Relaxed structures: TiFeCuAl

Films of TiFeCuAl with (110) faces were cut to different thicknesses. Each has the bulk's composition, and bare surfaces. The in-plane lattice was held at the bulk's, and all atoms relaxed.

The (110) surface of TiFeCuAl (F-43m), 4.1 Å film, relaxed in PBEsol:
8
Lattice="5.8564 0 0 0 4.1411 0 0 0 15.0705" pbc="T T F"
Cu 1.344 0 6.511
Ti 2.906 2.071 6.474
Al 5.796 2.071 6.499
Fe 4.595 0 6.821
Fe 1.667 2.071 8.249
Al 2.868 0 8.571
Ti 5.834 0 8.597
Cu 4.272 2.071 8.559

The (110) surface of TiFeCuAl (F-43m), 8.3 Å film, spin-polarized, relaxed in PBEsol (doubtful):
16
Lattice="5.8564 0 0 0 4.1411 0 0 0 19.2116" pbc="T T F"
Ti 2.962 2.071 6.486
Al 5.82 2.071 6.479
Cu 1.431 0 6.567
Fe 4.445 0 6.631
Fe 1.49 2.071 8.504
Al 2.931 0 8.567
Ti 5.827 0 8.575
Cu 4.376 2.071 8.588
Cu 1.448 0 10.624
Al 0.002 2.071 10.644
Ti 2.899 2.071 10.636
Fe 4.418 0 10.707
Fe 1.517 2.071 12.58
Cu 4.359 2.071 12.645
Ti 0.034 0 12.726
Al 2.892 0 12.733

The (110) surface of TiFeCuAl (F-43m), 12.4 Å film, relaxed in PBEsol:
24
Lattice="5.8564 0 0 0 4.1411 0 0 0 23.3527" pbc="T T F"
Ti 2.981 2.071 6.49
Al 5.827 2.071 6.478
Cu 1.435 0 6.574
Fe 4.466 0 6.657
Fe 1.494 2.071 8.521
Al 2.926 0 8.566
Ti 5.812 0 8.57
Cu 4.369 2.071 8.587
Cu 1.457 0 10.632
Ti 2.923 2.071 10.639
Al 5.85 2.071 10.633
Fe 4.384 0 10.672
Al 2.922 0 12.72
Ti 5.851 0 12.714
Fe 1.456 2.071 12.681
Cu 4.385 2.071 12.72
Cu 1.441 0 14.766
Fe 4.423 0 14.832
Ti 2.884 2.071 14.782
Al 5.855 2.071 14.787
Fe 1.537 2.071 16.696
Cu 4.363 2.071 16.779
Ti 0.053 0 16.862
Al 2.898 0 16.875

The (110) surface of TiFeCuAl (F-43m), 16.6 Å film, relaxed in PBEsol:
32
Lattice="5.8564 0 0 0 4.1411 0 0 0 27.4938" pbc="T T F"
Ti 2.985 2.071 6.491
Al 5.828 2.071 6.48
Cu 1.44 0 6.574
Fe 4.467 0 6.657
Fe 1.498 2.071 8.523
Al 2.93 0 8.567
Ti 5.816 0 8.571
Cu 4.371 2.071 8.594
Cu 1.455 0 10.63
Ti 2.914 2.071 10.639
Al 5.855 2.071 10.635
Fe 4.385 0 10.67
Al 2.917 0 12.715
Ti 5.855 0 12.713
Fe 1.459 2.071 12.708
Cu 4.388 2.071 12.701
Cu 1.46 0 14.793
Fe 4.388 0 14.785
Ti 2.927 2.071 14.781
Al 5.846 2.071 14.779
Fe 1.456 2.071 16.824
Al 2.926 0 16.859
Ti 5.843 0 16.855
Cu 4.383 2.071 16.864
Cu 1.443 0 18.9
Al 0.002 2.071 18.927
Ti 2.888 2.071 18.923
Fe 4.426 0 18.971
Fe 1.539 2.071 20.836
Cu 4.368 2.071 20.92
Ti 0.057 0 21.003
Al 2.9 0 21.013
